Relaxed structures: In2GaAlO6

Superlattices of In2GaAlO6 and Sc2GaAlO6 were built with (0001) interfaces. Each has n planes of In and then n of Sc, and n was varied. Each stands free: its atoms and lattice relaxed, so the two kinds of layer share one in-plane lattice. The two pure crystals are given unstrained, in the same structure.

ScInGaAlO6 (R3), 1 + 1 superlattice, relaxed in PBE (Quantum ESPRESSO):
{"group": "R3", "cell": {"a": 5.21, "c": 13.741}, "sites": [["Al", "3a", 0, 0, 0.1503], ["Ga", "3a", 0, 0, 0.6436], ["In", "3a", 0, 0, 0.3663], ["O", "9b", 0.0103, 0.6195, 0.4161], ["O", "9b", 0.0223, 0.3859, 0.9108], ["Sc", "3a", 0, 0, 0.8594]]}

ScInGaAlO6 (R3), 2 + 2 superlattice, relaxed in PBE (Quantum ESPRESSO):
{"group": "R3", "cell": {"a": 5.211, "c": 27.457}, "sites": [["Al", "3a", 0, 0, 0.4264], ["Al", "3a", 0, 0, 0.9248], ["Ga", "3a", 0, 0, 0.1777], ["Ga", "3a", 0, 0, 0.6772], ["In", "3a", 0, 0, 0.0691], ["In", "3a", 0, 0, 0.3164], ["O", "9b", 0.0049, 0.3771, 0.7936], ["O", "9b", 0.0108, 0.3916, 0.2914], ["O", "9b", 0.0232, 0.6278, 0.0442], ["O", "9b", 0.026, 0.6366, 0.5441], ["Sc", "3a", 0, 0, 0.5691], ["Sc", "3a", 0, 0, 0.8193]]}
